Relaxed structures: CuAuSn

Films of CuAuSn with (001) faces were cut to different thicknesses. Each has the bulk's composition, and bare surfaces. The in-plane lattice was held at the bulk's, and all atoms relaxed.

CuAuSn (I4/mmm), relaxed in PBEsol (GPAW):
{"group": "I4/mmm", "cell": {"a": 4.083, "c": 12.816}, "sites": [["Au", "4e", 0, 0, 0.1315], ["Cu", "4c", 0, 0.5, 0], ["Sn", "4e", 0, 0, 0.3447]]}

The (001) surface of CuAuSn (I4/mmm), 6.4 Å film, relaxed in PBEsol (GPAW):
6
Lattice="4.0829 0 0 0 4.0829 0 0 0 16.9903" pbc="T T F"
Sn 0 0 6.503
Au 2.041 2.041 6.804
Cu 2.041 0 8.495
Cu 0 2.041 8.495
Au 2.041 2.041 10.187
Sn 0 0 10.488

The (001) surface of CuAuSn (I4/mmm), 6.4 Å film, relaxed in PBE (VASP):
6
Lattice="4.1601 0 0 0 4.1601 0 0 0 16.9903" pbc="T T F"
Sn 0 0 6.47
Au 2.08 2.08 6.8
Cu 2.08 0 8.495
Cu 0 2.08 8.495
Au 2.08 2.08 10.19
Sn 0 0 10.521

The (001) surface of CuAuSn (I4/mmm), 6.4 Å film, relaxed in LDA (SIESTA):
6
Lattice="4.0472 0 0 0 4.0472 0 0 0 16.9903" pbc="T T F"
Sn 0 0 6.474
Au 2.024 2.024 6.848
Cu 2.024 0 8.495
Cu 0 2.024 8.495
Au 2.024 2.024 10.142
Sn 0 0 10.516

The (001) surface of CuAuSn (I4/mmm), 12.8 Å film, relaxed in PBEsol (GPAW):
12
Lattice="4.0829 0 0 0 4.0829 0 0 0 23.3871" pbc="T T F"
Sn 0 0 6.463
Au 2.041 2.041 6.797
Cu 2.041 0 8.497
Cu 0 2.041 8.497
Au 2.041 2.041 10.244
Sn 0 0 10.401
Sn 2.041 2.041 12.986
Au 0 0 13.143
Cu 2.041 0 14.89
Cu 0 2.041 14.89
Au 0 0 16.59
Sn 2.041 2.041 16.924

The (001) surface of CuAuSn (I4/mmm), 12.8 Å film, relaxed in PBE (VASP):
12
Lattice="4.1601 0 0 0 4.1601 0 0 0 23.3871" pbc="T T F"
Sn 0 0 6.409
Au 2.08 2.08 6.769
Cu 2.08 0 8.466
Cu 0 2.08 8.466
Au 2.08 2.08 10.219
Sn 0 0 10.386
Sn 2.08 2.08 13.002
Au 0 0 13.168
Cu 2.08 0 14.921
Cu 0 2.08 14.921
Au 0 0 16.618
Sn 2.08 2.08 16.978

The (001) surface of CuAuSn (I4/mmm), 12.8 Å film, relaxed in LDA (SIESTA):
12
Lattice="4.0472 0 0 0 4.0472 0 0 0 23.3871" pbc="T T F"
Sn 0 0 6.422
Au 2.024 2.024 6.869
Cu 2.024 0 8.508
Cu 0 2.024 8.508
Au 2.024 2.024 10.184
Sn 0 0 10.467
Sn 2.024 2.024 12.92
Au 0 0 13.203
Cu 2.024 0 14.879
Cu 0 2.024 14.879
Au 0 0 16.518
Sn 2.024 2.024 16.965

The (001) surface of CuAuSn (I4/mmm), 19.2 Å film, relaxed in PBEsol (GPAW):
18
Lattice="4.0829 0 0 0 4.0829 0 0 0 29.7839" pbc="T T F"
Sn 0 0 6.414
Au 2.041 2.041 6.769
Cu 2.041 0 8.468
Cu 0 2.041 8.468
Au 2.041 2.041 10.19
Sn 0 0 10.429
Sn 2.041 2.041 12.919
Au 0 0 13.184
Cu 2.041 0 14.892
Cu 0 2.041 14.892
Au 0 0 16.6
Sn 2.041 2.041 16.865
Sn 0 0 19.355
Au 2.041 2.041 19.594
Cu 2.041 0 21.315
Cu 0 2.041 21.315
Au 2.041 2.041 23.014
Sn 0 0 23.37

The (001) surface of CuAuSn (I4/mmm), 19.2 Å film, relaxed in PBE (VASP):
18
Lattice="4.1601 0 0 0 4.1601 0 0 0 29.7839" pbc="T T F"
Sn 0 0 6.294
Au 2.08 2.08 6.686
Cu 2.08 0 8.388
Cu 0 2.08 8.388
Au 2.08 2.08 10.124
Sn 0 0 10.375
Sn 2.08 2.08 12.897
Au 0 0 13.175
Cu 2.08 0 14.892
Cu 0 2.08 14.892
Au 0 0 16.608
Sn 2.08 2.08 16.887
Sn 0 0 19.409
Au 2.08 2.08 19.66
Cu 2.08 0 21.396
Cu 0 2.08 21.396
Au 2.08 2.08 23.098
Sn 0 0 23.489

The (001) surface of CuAuSn (I4/mmm), 19.2 Å film, relaxed in LDA (SIESTA):
18
Lattice="4.0472 0 0 0 4.0472 0 0 0 29.7839" pbc="T T F"
Sn 0 0 6.424
Au 2.024 2.024 6.872
Cu 2.024 0 8.513
Cu 0 2.024 8.513
Au 2.024 2.024 10.175
Sn 0 0 10.496
Sn 2.024 2.024 12.901
Au 0 0 13.243
Cu 2.024 0 14.892
Cu 0 2.024 14.892
Au 0 0 16.541
Sn 2.024 2.024 16.882
Sn 0 0 19.288
Au 2.024 2.024 19.609
Cu 2.024 0 21.271
Cu 0 2.024 21.271
Au 2.024 2.024 22.912
Sn 0 0 23.36
